MoW3Au8 (Imm2)

This crystal was derived from MoPd2 (Cmcm) by replacing Pd by Au, then replacing 75% of the Mo by W in an ordered pattern.

Structure relaxed by r2SCAN in the program VASP. Relaxed separately: PBEsol (Quantum ESPRESSO) and the machine-learned potential MACE-MPA-0.

Computing times, on virtual CPUs of a shared Intel Xeon server
Method | k-points | One run
r2SCAN (VASP) | 7×7×7 | not given
r2SCAN (GPAW) | 7×7×7 | 8.5 min on 8 CPUs
PBEsol (Quantum ESPRESSO) | 7×7×7 | not given
MACE-MPA-0 | n/a | under 1 s on 1 CPU
One run is the wall time to compute the 12-atom cell from scratch, at fixed geometry with those k-points, plus any analysis of its bands, orbitals and charges, which differs between methods.

The density of states is a broadened average over interpolated bands, and can be 20% or more from the value at the Fermi level itself.

The crystal is orthorhombic (Imm2). Its primitive cell in POSCAR format:
MoW3Au8
1.0
0 -5.0034 0
-4.2447 2.5017 -4.7282
4.2447 2.5017 -4.7282
W Mo Au
3 1 8
Direct
0.2389 0.376 0.376
0.7369 0.874 0.874
0.2634 0.125 0.125
0.7599 0.625 0.625
0.7155 0.2101 0.5388
0.2166 0.7112 0.0399
0.7851 0.2877 0.9623
0.2832 0.79 0.46
0.7851 0.9623 0.2877
0.2832 0.46 0.79
0.7155 0.5388 0.2101
0.2166 0.0399 0.7112

Method | Formation energy (eV/atom) | Volume per atom (Å³) | Density of states within 0.4 eV of E_F (states/eV per atom)
r2SCAN | 0.421 | 16.74 | 0.72
PBEsol | 0.347 | 16.30 | 0.76
MACE-MPA-0 | 0.355 | 16.73 | n/a

It has no band gap in r2SCAN, and the states at the Fermi level are mainly W d, Au d and Mo d.

At 0 K, MACE-MPA-0 finds it unstable against strain. In r2SCAN it is unstable against its elements.